Relaxed structures: Nb3Al

Biaxial strain was applied to Nb3Al in the (110) plane. Positive strain is tensile. The atoms and the rest of the lattice relaxed, so that the only stress is the imposed one.

Nb3Al (Pm-3n), relaxed in AM05 (VASP):
{"group": "Pm-3n", "cell": {"a": 5.158}, "sites": [["Al", "2a", 0, 0, 0], ["Nb", "6c", 0, 0.5, 0.25]]}

Nb3Al (Pm-3n), -1% biaxial strain in the (110) plane, relaxed in r2SCAN (VASP):
{"group": "Cccm", "cell": {"a": 7.252, "b": 7.437, "c": 5.128}, "sites": [["Al", "4e", 0.25, 0.25, 0], ["Nb", "4b", 0, 0.5, 0.25], ["Nb", "8l", 0.1296, 0.1187, 0.5]]}

Nb3Al (Pm-3n), -1% biaxial strain in the (110) plane, relaxed in PBEsol (GPAW):
{"group": "Cccm", "cell": {"a": 7.195, "b": 7.377, "c": 5.088}, "sites": [["Al", "4e", 0.25, 0.25, 0], ["Nb", "4b", 0, 0.5, 0.25], ["Nb", "8l", 0.1299, 0.1188, 0.5]]}

Nb3Al (Pm-3n), -0.5% biaxial strain in the (110) plane, relaxed in r2SCAN (VASP):
{"group": "Cccm", "cell": {"a": 7.289, "b": 7.4, "c": 5.154}, "sites": [["Al", "4e", 0.25, 0.25, 0], ["Nb", "4b", 0, 0.5, 0.25], ["Nb", "8l", 0.1295, 0.1193, 0.5]]}

Nb3Al (Pm-3n), -0.5% biaxial strain in the (110) plane, relaxed in PBEsol (GPAW):
{"group": "Cccm", "cell": {"a": 7.231, "b": 7.339, "c": 5.113}, "sites": [["Al", "4e", 0.25, 0.25, 0], ["Nb", "4b", 0, 0.5, 0.25], ["Nb", "8l", 0.1295, 0.1197, 0.5]]}

Nb3Al (Pm-3n), +0.5% biaxial strain in the (110) plane, relaxed in r2SCAN (VASP):
{"group": "Cccm", "cell": {"a": 7.248, "b": 7.362, "c": 5.206}, "sites": [["Al", "4e", 0.25, 0.25, 0], ["Nb", "4b", 0, 0.5, 0.25], ["Nb", "8l", 0.1309, 0.1212, 0.5]]}

Nb3Al (Pm-3n), +0.5% biaxial strain in the (110) plane, relaxed in PBEsol (GPAW):
{"group": "Cccm", "cell": {"a": 7.194, "b": 7.304, "c": 5.165}, "sites": [["Al", "4e", 0.25, 0.25, 0], ["Nb", "4b", 0, 0.5, 0.25], ["Nb", "8l", 0.1307, 0.1213, 0.5]]}

Nb3Al (Pm-3n), +1% biaxial strain in the (110) plane, relaxed in r2SCAN (VASP):
{"group": "Cccm", "cell": {"a": 7.209, "b": 7.399, "c": 5.232}, "sites": [["Al", "4e", 0.25, 0.25, 0], ["Nb", "4b", 0, 0.5, 0.25], ["Nb", "8l", 0.1318, 0.1212, 0.5]]}

Nb3Al (Pm-3n), +1% biaxial strain in the (110) plane, relaxed in PBEsol (GPAW):
{"group": "Cccm", "cell": {"a": 7.153, "b": 7.34, "c": 5.19}, "sites": [["Al", "4e", 0.25, 0.25, 0], ["Nb", "4b", 0, 0.5, 0.25], ["Nb", "8l", 0.1317, 0.1212, 0.5]]}

Nb3Al (Pm-3n), +1% biaxial strain in the (110) plane, relaxed in AM05 (VASP):
{"group": "Cccm", "cell": {"a": 7.181, "b": 7.368, "c": 5.21}, "sites": [["Al", "4e", 0.25, 0.25, 0], ["Nb", "4b", 0, 0.5, 0.25], ["Nb", "8l", 0.1318, 0.1206, 0.5]]}

Nb3Al (Pm-3n), +1% biaxial strain in the (110) plane, other dimensions held, relaxed in r2SCAN (VASP):
{"group": "Cccm", "cell": {"a": 7.325, "b": 7.399, "c": 5.232}, "sites": [["Al", "4e", 0.25, 0.25, 0], ["Nb", "4b", 0, 0.5, 0.25], ["Nb", "8l", 0.1305, 0.1208, 0.5]]}

Nb3Al (Pm-3n), +1% biaxial strain in the (110) plane, other dimensions held, relaxed in PBEsol (GPAW):
{"group": "Cccm", "cell": {"a": 7.268, "b": 7.34, "c": 5.19}, "sites": [["Al", "4e", 0.25, 0.25, 0], ["Nb", "4b", 0, 0.5, 0.25], ["Nb", "8l", 0.1306, 0.1209, 0.5]]}
